Tetragonal Sr2Cu2SSeF2 from first principles

The starting structure is a calculated one from the Open Quantum Materials Database.

The geometry is from r2SCAN (our DFT code, 500 eV cutoff) under symmetry constraints. Single-point runs followed with the hybrid HSE06 (VASP) and the hybrid PBEsol0+SOC (our DFT code). Values from PBEsol (our DFT code) follow a separate relaxation.

Computing times, on virtual CPUs of a shared AMD EPYC server
Method | k-points | One run
r2SCAN (our DFT code) | 7×7×3 | 50 s on 1 CPU
PBEsol (our DFT code) | 7×7×3 | 33 s on 1 CPU
TPSS (VASP) | 7×7×3 | not given
PBEsol0+SOC (our DFT code) | 4×4×2 | 6.7 min on 2 CPUs
HSE06 (VASP) | 4×4×2 | not given
One run is the wall time to compute the 8-atom cell from scratch, at fixed geometry with those k-points, plus any analysis of its bands, orbitals and charges, which differs between methods.

The formation energy's elemental references include the S8 molecule. PBEsol0 is a global hybrid on PBEsol.

Property | Method and value
Band gap (eV) | r2SCAN gives 1.89, HSE06 gives 2.69, PBEsol gives 1.46, PBEsol0+SOC gives 3.23
Formation energy (eV/atom) | r2SCAN gives −2.287, PBEsol gives −2.092
Volume per atom (Å³) | r2SCAN gives 17.46, PBEsol gives 16.92
Mean static permittivity | r2SCAN gives 12.4, PBEsol gives 13.1
Bulk modulus (GPa) | PBEsol gives 71
Harmonic-mean electron mass (m_e) | r2SCAN gives 0.322, PBEsol gives 0.282

In r2SCAN the gap is direct; the valence edge is mainly Cu d and Se p.

At 0 K, r2SCAN finds no imaginary vibration at the zone centre.

The crystal is tetragonal (P4mm). Its primitive cell in JSON:
{"lattice_angstrom": [[3.9905, 0.0, 0.0], [0.0, 3.9905, 0.0], [0.0, 0.0, 8.7725]], "species": ["F", "F", "S", "Cu", "Cu", "Se", "Sr", "Sr"], "fractional": [[0.5, 0.0, 0.1661], [0.0, 0.5, 0.1661], [0.5, 0.5, 0.8337], [0.5, 0.0, 0.6835], [0.0, 0.5, 0.6835], [0.0, 0.0, 0.5057], [0.0, 0.0, 0.002], [0.5, 0.5, 0.3314]]}

Sr has 4 F at 2.46 to 2.47 Å.